Relaxed structures: CoNiCu

Biaxial strain was applied to CoNiCu in the (100) plane. Positive strain is tensile. Indices refer to the conventional cell of the ordered crystal (Imm2). The atoms and the rest of the lattice relaxed, so that the only stress is the imposed one.

CoNiCu (Imm2), -1.5% biaxial strain in the (100) plane, spin-polarized, relaxed in PBEsol (VASP):
{"group": "Imm2", "cell": {"a": 2.489, "b": 3.467, "c": 7.301}, "sites": [["Co", "2a", 0, 0, 0.3354], ["Cu", "2a", 0, 0, 0.6668], ["Ni", "2a", 0, 0, 0.9979]]}

CoNiCu (Imm2), +1.5% biaxial strain in the (100) plane, spin-polarized, relaxed in PBEsol (VASP):
{"group": "Imm2", "cell": {"a": 2.435, "b": 3.573, "c": 7.524}, "sites": [["Co", "2a", 0, 0, 0.3367], ["Cu", "2a", 0, 0, 0.6668], ["Ni", "2a", 0, 0, 0.9965]]}

CoNiCu (Imm2), +3% biaxial strain in the (100) plane, spin-polarized, relaxed in PBEsol (VASP):
{"group": "Imm2", "cell": {"a": 2.415, "b": 3.626, "c": 7.635}, "sites": [["Co", "2a", 0, 0, 0.3376], ["Cu", "2a", 0, 0, 0.6668], ["Ni", "2a", 0, 0, 0.9957]]}

CoNiCu (Imm2), +3% biaxial strain in the (100) plane, other dimensions held, spin-polarized, relaxed in PBEsol (VASP):
{"group": "Imm2", "cell": {"a": 2.459, "b": 3.626, "c": 7.635}, "sites": [["Co", "2a", 0, 0, 0.3375], ["Cu", "2a", 0, 0, 0.6668], ["Ni", "2a", 0, 0, 0.9957]]}
